Relaxed structures: BaTiO3

In BaTiO3, one Ti atom in 6 (site 1 of 2) was replaced by Ag or W. All runs used one cell of 30 atoms, in which the atoms and the lattice relaxed.

BaTiO3 (P63/mmc), relaxed in SG4 (VASP):
{"group": "P6_3/mmc", "cell": {"a": 5.688, "c": 13.885}, "sites": [["Ba", "2b", 0, 0, 0.25], ["Ba", "4f", "1/3", "2/3", 0.0972], ["O", "6h", 0.0326, 0.5163, 0.75], ["O", "12k", 0.1652, 0.3304, 0.5807], ["Ti", "2a", 0, 0, 0], ["Ti", "4f", "1/3", "2/3", 0.6538]]}

Ag substituting for Ti (site 1 of 2) in BaTiO3 (P63/mmc), 1 in 6, spin-polarized, relaxed in r2SCAN (our DFT code):
{"group": "P-3m1", "cell": {"a": 5.763, "c": 14.053}, "sites": [["Ag", "1a", 0, 0, 0], ["Ba", "2c", 0, 0, 0.2492], ["Ba", "2d", "1/3", "2/3", 0.0941], ["Ba", "2d", "1/3", "2/3", 0.4028], ["O", "6i", 0.0369, 0.5184, 0.7466], ["O", "6i", 0.1652, 0.3305, 0.5795], ["O", "6i", 0.1707, 0.3415, 0.9138], ["Ti", "1b", 0, 0, 0.5], ["Ti", "2d", "1/3", "2/3", 0.6505], ["Ti", "2d", "1/3", "2/3", 0.8425]]}

Ag substituting for Ti (site 1 of 2) in BaTiO3 (P63/mmc), 1 in 6, spin-polarized, relaxed in PBEsol (our DFT code):
{"group": "P-3m1", "cell": {"a": 5.72, "c": 13.971}, "sites": [["Ag", "1a", 0, 0, 0], ["Ba", "2c", 0, 0, 0.2492], ["Ba", "2d", "1/3", "2/3", 0.0947], ["Ba", "2d", "1/3", "2/3", 0.4024], ["O", "6i", 0.0341, 0.517, 0.7467], ["O", "6i", 0.1652, 0.3304, 0.5796], ["O", "6i", 0.1703, 0.3405, 0.9136], ["Ti", "1b", 0, 0, 0.5], ["Ti", "2d", "1/3", "2/3", 0.6507], ["Ti", "2d", "1/3", "2/3", 0.8426]]}

Ag substituting for Ti (site 1 of 2) in BaTiO3 (P63/mmc), 1 in 6, spin-polarized, relaxed in r2SCAN+D3(BJ)-ATM (our DFT code):
{"group": "P-3m1", "cell": {"a": 5.747, "c": 14.018}, "sites": [["Ag", "1a", 0, 0, 0], ["Ba", "2c", 0, 0, 0.2492], ["Ba", "2d", "1/3", "2/3", 0.0943], ["Ba", "2d", "1/3", "2/3", 0.4027], ["O", "6i", 0.036, 0.518, 0.7467], ["O", "6i", 0.1652, 0.3305, 0.5795], ["O", "6i", 0.1706, 0.3413, 0.9139], ["Ti", "1b", 0, 0, 0.5], ["Ti", "2d", "1/3", "2/3", 0.6506], ["Ti", "2d", "1/3", "2/3", 0.8425]]}

W substituting for Ti (site 1 of 2) in BaTiO3 (P63/mmc), 1 in 6, relaxed in r2SCAN (our DFT code):
{"group": "P-3m1", "cell": {"a": 5.742, "c": 13.992}, "sites": [["Ba", "2c", 0, 0, 0.2536], ["Ba", "2d", "1/3", "2/3", 0.1004], ["Ba", "2d", "1/3", "2/3", 0.4034], ["O", "6i", 0.0336, 0.5168, 0.7506], ["O", "6i", 0.1636, 0.3273, 0.9208], ["O", "6i", 0.1658, 0.3316, 0.5808], ["Ti", "1b", 0, 0, 0.5], ["Ti", "2d", "1/3", "2/3", 0.6517], ["Ti", "2d", "1/3", "2/3", 0.8422], ["W", "1a", 0, 0, 0]]}

W substituting for Ti (site 1 of 2) in BaTiO3 (P63/mmc), 1 in 6, relaxed in PBEsol (our DFT code):
{"group": "P-3m1", "cell": {"a": 5.701, "c": 13.91}, "sites": [["Ba", "2c", 0, 0, 0.254], ["Ba", "2d", "1/3", "2/3", 0.1011], ["Ba", "2d", "1/3", "2/3", 0.4033], ["O", "6i", 0.0308, 0.5154, 0.7505], ["O", "6i", 0.1642, 0.3283, 0.9205], ["O", "6i", 0.1656, 0.3312, 0.5808], ["Ti", "1b", 0, 0, 0.5], ["Ti", "2d", "1/3", "2/3", 0.6519], ["Ti", "2d", "1/3", "2/3", 0.8423], ["W", "1a", 0, 0, 0]]}

W substituting for Ti (site 1 of 2) in BaTiO3 (P63/mmc), 1 in 6, relaxed in SG4 (VASP):
{"group": "P-3m1", "cell": {"a": 5.704, "c": 13.922}, "sites": [["Ba", "2c", 0, 0, 0.2541], ["Ba", "2d", "1/3", "2/3", 0.1011], ["Ba", "2d", "1/3", "2/3", 0.4034], ["O", "6i", 0.0303, 0.5152, 0.7504], ["O", "6i", 0.1643, 0.3286, 0.9204], ["O", "6i", 0.1656, 0.3311, 0.5808], ["Ti", "1b", 0, 0, 0.5], ["Ti", "2d", "1/3", "2/3", 0.6519], ["Ti", "2d", "1/3", "2/3", 0.8421], ["W", "1a", 0, 0, 0]]}

W substituting for Ti (site 1 of 2) in BaTiO3 (P63/mmc), 1 in 6, relaxed in r2SCAN+D3(BJ)-ATM (our DFT code):
{"group": "P-3m1", "cell": {"a": 5.727, "c": 13.96}, "sites": [["Ba", "2c", 0, 0, 0.2538], ["Ba", "2d", "1/3", "2/3", 0.1005], ["Ba", "2d", "1/3", "2/3", 0.4035], ["O", "6i", 0.0328, 0.5164, 0.7506], ["O", "6i", 0.1639, 0.3277, 0.9207], ["O", "6i", 0.1657, 0.3315, 0.5807], ["Ti", "1b", 0, 0, 0.5], ["Ti", "2d", "1/3", "2/3", 0.6517], ["Ti", "2d", "1/3", "2/3", 0.8423], ["W", "1a", 0, 0, 0]]}
